Relaxed structures: GaBNP

In GaBNP, every Ga atom was replaced by Al or In. Each began in the structure of GaBNP, and the atoms and the lattice relaxed within its symmetry.

GaBNP (P-6m2), unstable to distortion according to a learned potential, relaxed in rev-vdW-DF2 (VASP):
{"group": "P-6m2", "cell": {"a": 3.504, "c": 6.609}, "sites": [["B", "1b", 0, 0, 0.5], ["Ga", "1a", 0, 0, 0], ["N", "1d", "1/3", "2/3", 0.5], ["P", "1e", "2/3", "1/3", 0]]}

AlBNP (P-6m2), unstable to distortion according to a learned potential, relaxed in rev-vdW-DF2 (VASP):
{"group": "P-6m2", "cell": {"a": 3.597, "c": 5.579}, "sites": [["Al", "1a", 0, 0, 0], ["B", "1b", 0, 0, 0.5], ["N", "1d", "1/3", "2/3", 0.5], ["P", "1e", "2/3", "1/3", 0]]}

InBNP (P-6m2), unstable to distortion according to a learned potential, relaxed in rev-vdW-DF2 (VASP):
{"group": "P-6m2", "cell": {"a": 4.022, "c": 5.034}, "sites": [["B", "1b", 0, 0, 0.5], ["In", "1a", 0, 0, 0], ["N", "1d", "1/3", "2/3", 0.5], ["P", "1e", "2/3", "1/3", 0]]}

InBNP (P-6m2), held on the lattice of GaBNP, relaxed in rev-vdW-DF2 (VASP):
{"group": "P-6m2", "cell": {"a": 3.504, "c": 6.608}, "sites": [["B", "1b", 0, 0, 0.5], ["In", "1a", 0, 0, 0], ["N", "1d", "1/3", "2/3", 0.5], ["P", "1e", "2/3", "1/3", 0]]}
